BaAuAgSnGe (C2)

This crystal was derived from BaAuAgGe2 (I-4m2) by replacing 50% of the Ge by Sn in an ordered pattern.

We optimised the atoms and lattice with plane-wave PBEsol in our DFT code, keeping the symmetry. For comparison we relaxed it with the hybrid HSE06 (our DFT code), the machine-learned potential PET-OMAD-S and MS-PBEl (VASP).

Computing times, on virtual CPUs of a shared AMD EPYC server
Method | k-points | One run
PBEsol (our DFT code) | 9×9×12 | 3 min on 1 CPU
MS-PBEl (VASP) | 9×9×12 | not given
r2SCAN (our DFT code) | 9×9×12 | 2.8 min on 1 CPU
HSEsol (our DFT code) | 7×7×10 | 68 s on 8 CPUs
HSE06 (our DFT code) | 7×7×10 | 78 s on 8 CPUs
PET-OMAD-S | n/a | under 1 s on 1 CPU
One run is the wall time to compute the 5-atom cell from scratch, at fixed geometry with those k-points, plus any analysis of its bands, orbitals and charges, which differs between methods.

The relaxed crystal lies within 0.1 Å of the higher symmetry Imm2. In a test of crystals so near a higher symmetry, about one in twenty had stopped over 1 meV per atom short of its minimum. HSE06 tends to make a metal's bands too wide and its moments too large, so a GGA is often nearer to measurement. MS-PBEl is a meta-GGA “made simple”, meant for molecules on metals. The density of states is a broadened average over interpolated bands, and can be 20% or more from the value at the Fermi level itself.

The crystal is monoclinic (C2). Its primitive cell in POSCAR format:
BaAuAgSnGe
1.0
-2.3341 -2.3425 5.4631
-2.3341 -2.3425 -5.4631
4.6733 -0.0051 0
Sn Ge Ag Ba Au
1 1 1 1 1
Direct
0.3797 0.6203 0
0.6308 0.3692 0
0.2435 0.7565 0.5
0.0033 0.9967 0
0.7427 0.2573 0.5

Formation energy (eV/atom): PBEsol gives −0.490, HSE06 gives −0.456, PET-OMAD-S gives −0.470, MS-PBEl gives −0.516
Volume per atom (Å³): PBEsol gives 23.95, HSE06 gives 24.81, PET-OMAD-S gives 23.93, MS-PBEl gives 24.64
Density of states at E_F (states/eV per atom): PBEsol gives 0.36, HSE06 gives 0.30, MS-PBEl gives 0.35
Highest phonon at Γ (cm⁻¹): PBEsol gives 174, HSE06 gives 167, PET-OMAD-S gives 170

It has no band gap in PBEsol. It has none in HSEsol or HSE06 either.

At 0 K, PBEsol finds a vibration that is very soft or unstable, though HSE06 finds no imaginary vibration at the zone centre.